Relaxed structures: In2GaTe2Se

In In2GaTe2Se, one Se atom in 5 was replaced by S, Cl or I. All runs used one cell of 30 atoms, in which the atoms and the lattice relaxed.

In2GaTe2Se (C2), relaxed in r2SCAN (our DFT code):
{"group": "C2", "cell": {"a": 7.381, "b": 12.664, "c": 4.256, "beta": 125.11}, "sites": [["Ga", "2a", 0, 0.3446, 0], ["In", "2a", 0, 0.0005, 0], ["In", "2a", 0, 0.6521, 0], ["Se", "2b", 0, 0.4993, 0.5], ["Te", "2b", 0, 0.1699, 0.5], ["Te", "2b", 0, 0.8337, 0.5]]}

In2GaTe2Se (C2), relaxed in PBEsol (our DFT code):
{"group": "C2", "cell": {"a": 7.295, "b": 12.497, "c": 4.219, "beta": 125.31}, "sites": [["Ga", "2a", 0, 0.3455, 0], ["In", "2a", 0, 0.0013, 0], ["In", "2a", 0, 0.6511, 0], ["Se", "2b", 0, 0.4962, 0.5], ["Te", "2b", 0, 0.1735, 0.5], ["Te", "2b", 0, 0.8325, 0.5]]}

In2GaTe2Se (C2), relaxed in BEEF-vdW (VASP):
{"group": "C2", "cell": {"a": 7.553, "b": 12.998, "c": 4.334, "beta": 125.01}, "sites": [["Ga", "2a", 0, 0.3454, 0], ["In", "2a", 0, 0.6521, 0], ["In", "2a", 0, 0.9999, 0], ["Se", "2b", 0, 0.5017, 0.5], ["Te", "2b", 0, 0.1672, 0.5], ["Te", "2b", 0, 0.8336, 0.5]]}

S substituting for Se in In2GaTe2Se (C2), 1 in 5, relaxed in r2SCAN (our DFT code):
30
Lattice="-6.3788 -3.0117 -6.3236 -6.3788 -3.0117 6.3236 -8.4998 6.0123 0" pbc="T T T"
In -12.752 -0.001 -4.406
In -8.453 -0.009 -4.446
Te -8.501 -3.005 -4.172
Te -12.758 3.013 -4.174
Te -14.879 -0.005 -2.099
Te -10.636 -0.005 -2.103
Te -6.377 -0.003 -2.103
Ga -6.385 -3.016 -1.954
Ga -10.627 3.003 -1.957
Ga -10.663 -3.006 -1.94
In -12.763 -5.925 0.001
S -12.756 -3.015 0.039
Se -8.502 -3.018 -0.013
In -12.749 -0.105 0.001
In -17.006 -0.009 0.009
In -8.509 0.027 0.005
In -4.246 -0.034 0.005
Se -12.757 3.007 -0.017
Se -8.497 2.999 -0.017
In -10.68 -3.009 1.877
In -14.881 2.995 1.918
In -10.627 3.003 1.91
Te -14.875 -0.019 2.15
Te -10.632 -0.013 2.152
Te -6.377 -0.003 2.151
Te -8.497 -3.014 4.22
Te -12.754 2.999 4.225
Ga -12.748 -0.003 4.369
Ga -8.47 -0.012 4.384
Se -10.631 0 6.311

S substituting for Se in In2GaTe2Se (C2), 1 in 5, relaxed in PBEsol (our DFT code):
30
Lattice="-6.3215 -2.9659 -6.233 -6.3215 -2.9659 6.233 -8.4302 5.9352 0" pbc="T T T"
In -12.641 0.009 -4.358
In -8.378 -0.005 -4.397
Te -8.431 -2.962 -4.06
Te -12.648 2.98 -4.071
Te -14.747 -0.001 -2.084
Te -10.539 0.002 -2.096
Te -6.322 0.001 -2.086
Ga -10.607 -2.958 -1.879
Ga -14.755 2.964 -1.922
Ga -10.537 2.969 -1.92
Se -8.429 -2.966 -0.053
Se -12.643 2.965 -0.053
Se -8.431 2.972 -0.053
In -12.656 -5.866 0.015
S -12.643 -2.965 -0.026
In -12.63 -0.064 0.015
In -16.858 0.003 0.016
In -8.439 0.013 0.015
In -4.205 -0.011 0.015
In -10.587 -2.959 1.836
In -14.754 2.962 1.875
In -10.537 2.969 1.877
Te -14.748 -0.009 2.162
Te -10.534 -0.002 2.173
Te -6.322 0.001 2.16
Te -8.427 -2.966 4.137
Te -12.648 2.972 4.149
Ga -12.64 0.008 4.311
Ga -8.359 -0.006 4.354
Se -10.537 0.002 6.18

S substituting for Se in In2GaTe2Se (C2), 1 in 5, relaxed in BEEF-vdW (VASP):
30
Lattice="-6.4951 -3.0839 -6.4981 -6.4951 -3.0839 6.4981 -8.6612 6.1697 0" pbc="T T T"
Se -10.82 0.014 -6.481
In -8.605 -0.004 -4.57
In -12.983 0.008 -4.529
Te -8.656 -3.072 -4.329
Te -13 3.099 -4.326
Te -15.155 0.004 -2.154
Te -10.835 0.002 -2.157
Te -6.495 0.001 -2.161
Ga -10.849 -3.075 -1.976
Ga -6.509 -3.089 -1.993
Ga -10.826 3.085 -1.999
In -12.994 -6.043 -0.012
Se -8.666 -3.096 0.017
In -12.987 -0.124 -0.012
In -4.327 -0.064 -0.002
In -17.321 0.002 0.003
In -8.664 0.065 -0.002
Se -12.998 3.1 0.011
Se -8.654 3.071 0.011
S -12.991 -3.083 0.084
In -10.881 -3.078 1.929
In -15.164 3.079 1.969
In -10.826 3.085 1.959
Te -15.147 -0.012 2.172
Te -10.831 -0.01 2.169
Te -6.495 0.001 2.17
Te -8.651 -3.084 4.341
Te -12.992 3.083 4.344
Ga -12.977 0.006 4.505
Ga -8.637 -0.007 4.522

S substituting for Se in In2GaTe2Se (C2), 1 in 5, relaxed in HSE06 (our DFT code):
30
Lattice="-6.3452 -3.0366 -6.308 -6.3452 -3.0366 6.308 -8.4447 6.0402 0" pbc="T T T"
Se -10.566 -0.005 -6.294
In -12.676 -0.015 -4.391
In -8.407 -0.018 -4.425
Te -8.455 -3.03 -4.184
Te -12.683 3.019 -4.184
Te -14.793 -0.016 -2.097
Te -10.576 -0.016 -2.102
Te -6.341 -0.01 -2.102
Ga -6.352 -3.041 -1.952
Ga -10.563 3.01 -1.96
Ga -10.598 -3.036 -1.942
In -12.695 -5.962 -0.005
Se -8.46 -3.051 0.014
In -12.676 -0.131 -0.005
In -4.221 -0.055 0
In -16.908 -0.026 0.005
In -8.46 0.035 0
Se -12.683 3.017 0.008
Se -8.443 3.003 0.008
S -12.686 -3.047 0.08
In -10.619 -3.038 1.883
In -14.795 2.998 1.917
In -10.563 3.01 1.91
Te -14.788 -0.035 2.124
Te -10.571 -0.027 2.124
Te -6.341 -0.01 2.12
Te -8.45 -3.041 4.206
Te -12.678 3 4.212
Ga -12.675 -0.016 4.356
Ga -8.428 -0.02 4.366

Cl substituting for Se in In2GaTe2Se (C2), 1 in 5, relaxed in r2SCAN (our DFT code):
30
Lattice="-6.3629 -3.0815 -6.3363 -6.3629 -3.0815 6.3363 -8.4987 6.1942 0" pbc="T T T"
Se -10.62 0.026 -6.329
In -12.732 0.001 -4.367
In -8.545 0.032 -4.323
Te -8.449 -3.058 -4.244
Te -12.753 3.11 -4.228
Ga -10.495 -3.096 -2.079
Te -14.855 0.03 -2.107
Te -10.652 0.005 -2.069
Te -6.367 0.009 -2.115
Ga -6.375 -3.064 -2.009
Ga -10.617 3.106 -1.993
Se -8.478 -3.089 0.007
In -8.486 -0.186 0.001
In -16.98 0.025 0.001
In -4.249 0.204 0.001
In -12.769 0.362 -0.012
Se -12.741 3.141 0.006
Se -8.493 3.072 0.006
In -8.464 5.851 -0.012
Cl -12.73 -3.072 0.175
In -10.617 3.106 1.949
In -10.552 -3.095 2.013
In -6.366 -3.064 1.97
Te -14.844 0.022 2.108
Te -10.648 -0.005 2.092
Te -6.367 0.009 2.136
Te -12.741 3.102 4.23
Te -8.445 -3.068 4.267
Ga -12.722 0.001 4.328
Ga -8.603 0.033 4.257

Cl substituting for Se in In2GaTe2Se (C2), 1 in 5, relaxed in PBEsol (our DFT code):
30
Lattice="-6.3452 -3.0224 -6.2435 -6.3452 -3.0224 6.2435 -8.4522 6.0283 0" pbc="T T T"
In -12.683 -0.023 -4.327
In -8.524 0.005 -4.294
Te -8.417 -3.01 -4.127
Te -12.689 3.003 -4.1
Te -14.804 -0.01 -2.083
Te -6.343 -0.005 -2.099
Ga -10.471 -3.031 -2.013
Te -10.603 -0.017 -2.047
Ga -10.569 3.009 -1.952
Ga -6.36 -3.011 -1.95
Se -8.439 -3.034 -0.051
Cl -12.688 -3.027 0.042
In -8.446 -0.102 0.02
In -16.914 -0.013 0.02
In -4.24 0.092 0.02
In -12.724 0.252 0.004
Se -8.454 2.95 -0.048
Se -12.684 3.068 -0.048
In -8.414 5.767 0.004
In -10.507 -3.037 1.949
In -6.348 -3.009 1.917
In -10.569 3.009 1.896
Te -14.794 -0.007 2.143
Te -10.613 -0.022 2.117
Te -6.343 -0.005 2.176
Te -8.427 -3.015 4.196
Ga -8.559 -0.001 4.231
Te -12.678 3.006 4.161
Ga -12.671 -0.022 4.294
Se -10.592 0.002 6.192

Cl substituting for Se in In2GaTe2Se (C2), 1 in 5, relaxed in BEEF-vdW (VASP):
30
Lattice="-6.4741 -3.1786 -6.5104 -6.4741 -3.1786 6.5104 -8.6545 6.4045 0" pbc="T T T"
Se -10.836 0.027 -6.472
In -12.97 0.01 -4.476
Te -8.603 -3.173 -4.41
In -8.698 0.031 -4.425
Te -12.988 3.216 -4.405
Te -6.481 0.014 -2.151
Te -15.108 0.054 -2.155
Ga -10.74 -3.207 -2.082
Ga -6.498 -3.152 -2.065
Te -10.862 0.006 -2.11
Ga -10.808 3.216 -2.056
Se -8.6 -3.177 0.038
In -8.646 -0.264 -0.011
In -17.282 0.038 -0.013
In -4.315 0.292 -0.011
In -12.988 0.435 -0.011
Se -12.966 3.233 0.044
Se -8.651 3.2 0.044
In -8.629 5.998 -0.011
Cl -12.955 -3.164 0.13
In -6.466 -3.16 2.034
In -10.808 3.216 2.014
In -10.738 -3.181 2.086
Te -15.102 0.038 2.105
Te -10.833 0.023 2.101
Te -6.481 0.014 2.127
Te -8.574 -3.157 4.4
Ga -12.937 0.002 4.446
Ga -8.696 0.057 4.429
Te -12.982 3.2 4.356

Cl substituting for Se in In2GaTe2Se (C2), 1 in 5, relaxed in HSE06 (our DFT code):
30
Lattice="-6.3213 -3.1109 -6.338 -6.3213 -3.1109 6.338 -8.4541 6.2759 0" pbc="T T T"
Se -10.571 0.037 -6.29
In -12.66 0.015 -4.352
Te -8.403 -3.096 -4.286
In -8.49 0.037 -4.304
Te -12.687 3.162 -4.274
Te -10.604 0.013 -2.071
Te -6.329 0.016 -2.113
Te -14.756 0.066 -2.115
Ga -10.484 -3.135 -2.046
Ga -6.334 -3.089 -2.015
Ga -10.556 3.154 -2.001
Se -8.408 -3.116 0.048
In -8.443 -0.262 -0.012
In -16.877 0.043 -0.01
In -4.215 0.294 -0.012
In -12.685 0.441 -0.013
Se -8.439 3.128 0.042
Se -12.673 3.18 0.042
In -8.427 5.867 -0.013
Cl -12.65 -3.095 0.176
In -10.49 -3.116 2.034
In -6.32 -3.093 1.986
In -10.556 3.154 1.965
Te -14.747 0.036 2.064
Te -10.576 0.018 2.052
Te -6.329 0.016 2.074
Te -12.678 3.132 4.223
Te -8.376 -3.092 4.267
Ga -12.645 0.011 4.323
Ga -8.495 0.057 4.292

I substituting for Se in In2GaTe2Se (C2), 1 in 5, relaxed in r2SCAN (our DFT code):
30
Lattice="-6.3837 -3.0918 -6.3641 -6.3837 -3.0918 6.3641 -8.5369 6.2372 0" pbc="T T T"
Se -10.672 0.033 -6.341
In -12.79 0.004 -4.373
Te -8.46 -3.083 -4.286
In -8.682 0.054 -4.257
Te -12.786 3.123 -4.235
Ga -10.474 -3.13 -2.137
Te -14.921 0.046 -2.123
Te -10.705 0.013 -2.058
Te -6.391 0.016 -2.123
Ga -6.382 -3.056 -2.022
Ga -10.66 3.135 -1.993
I -12.775 -3.076 -0.03
Se -8.495 -3.093 0.023
In -8.515 -0.197 0.003
In -17.043 0.043 0.004
In -4.268 0.229 0.003
In -12.848 0.412 0.001
Se -8.52 3.087 0.029
Se -12.799 3.183 0.029
In -8.471 5.857 0.001
In -6.376 -3.064 1.991
In -10.66 3.135 1.964
In -10.484 -3.113 2.107
Te -10.706 0.023 2.078
Te -6.391 0.016 2.134
Te -14.917 0.054 2.129
Ga -8.692 0.07 4.227
Te -12.782 3.132 4.241
Te -8.461 -3.073 4.306
Ga -12.785 -0.004 4.342

I substituting for Se in In2GaTe2Se (C2), 1 in 5, relaxed in PBEsol (our DFT code):
30
Lattice="-6.356 -3.0314 -6.2743 -6.356 -3.0314 6.2743 -8.4807 6.076 0" pbc="T T T"
In -12.716 -0.016 -4.333
Te -8.409 -3.021 -4.18
In -8.646 0.028 -4.224
Te -12.711 3.027 -4.109
Ga -10.408 -3.058 -2.085
Te -14.853 0.016 -2.109
Te -6.358 0.004 -2.115
Ga -6.361 -3.005 -1.972
Te -10.648 -0.009 -2.03
Ga -10.598 3.042 -1.948
I -12.714 -3.027 -0.07
Se -8.454 -3.039 -0.036
In -8.456 -0.107 0.02
In -16.954 0.011 0.022
In -4.259 0.115 0.02
In -12.799 0.324 0.01
Se -8.459 2.961 -0.036
Se -12.737 3.123 -0.036
In -8.398 5.76 0.01
In -6.356 -3.007 1.941
In -10.598 3.042 1.9
In -10.426 -3.051 2.05
Te -10.662 -0.002 2.094
Te -14.841 0.025 2.166
Te -6.358 0.004 2.182
Te -8.423 -3.014 4.245
Ga -8.663 0.034 4.189
Te -12.699 3.037 4.165
Ga -12.71 -0.018 4.303
Se -10.618 0.016 6.238

I substituting for Se in In2GaTe2Se (C2), 1 in 5, relaxed in BEEF-vdW (VASP):
30
Lattice="-6.4991 -3.1873 -6.5447 -6.4991 -3.1873 6.5447 -8.6972 6.4422 0" pbc="T T T"
Se -10.879 0.036 -6.484
Te -8.615 -3.183 -4.465
In -13.029 0.009 -4.484
In -8.842 0.067 -4.358
Te -13.028 3.229 -4.415
Ga -10.667 -3.247 -2.191
Te -6.509 0.02 -2.159
Te -15.183 0.066 -2.175
Ga -6.485 -3.139 -2.069
Te -10.91 0.01 -2.099
Ga -10.857 3.241 -2.049
I -13.008 -3.167 -0.018
In -8.678 -0.28 -0.006
In -17.356 0.054 -0.012
In -4.339 0.32 -0.006
In -13.081 0.468 -0.004
In -8.634 6.015 -0.004
Se -8.637 -3.183 0.06
Se -8.677 3.22 0.066
Se -13.037 3.263 0.066
In -10.857 3.241 2.028
In -6.488 -3.156 2.061
Te -10.901 0.036 2.079
Te -6.509 0.02 2.134
Te -15.186 0.067 2.129
In -10.674 -3.214 2.186
Te -8.606 -3.157 4.445
Ga -8.849 0.1 4.354
Te -13.031 3.23 4.37
Ga -13.032 -0.008 4.476

I substituting for Se in In2GaTe2Se (C2), 1 in 5, relaxed in HSE06 (our DFT code):
30
Lattice="-6.3503 -3.1111 -6.3709 -6.3503 -3.1111 6.3709 -8.4988 6.2899 0" pbc="T T T"
Se -10.626 0.041 -6.312
In -12.728 0.014 -4.363
Te -8.418 -3.106 -4.334
Te -12.728 3.156 -4.277
In -8.633 0.064 -4.248
Ga -10.438 -3.149 -2.139
Te -10.66 0.014 -2.057
Te -6.36 0.02 -2.118
Te -14.838 0.061 -2.128
Ga -6.346 -3.078 -2.025
Ga -10.609 3.165 -1.991
I -12.71 -3.091 -0.016
In -8.476 -0.26 -0.005
In -16.959 0.054 -0.006
In -4.243 0.301 -0.005
In -12.784 0.454 -0.002
In -8.434 5.876 -0.002
Se -8.444 -3.111 0.059
Se -8.475 3.135 0.064
Se -12.743 3.196 0.064
In -6.342 -3.084 2.008
Te -10.652 0.035 2.037
In -10.609 3.165 1.977
In -10.437 -3.135 2.123
Te -6.36 0.02 2.095
Te -14.84 0.063 2.094
Ga -8.632 0.078 4.232
Te -12.731 3.158 4.243
Te -8.41 -3.084 4.314
Ga -12.724 0.007 4.346
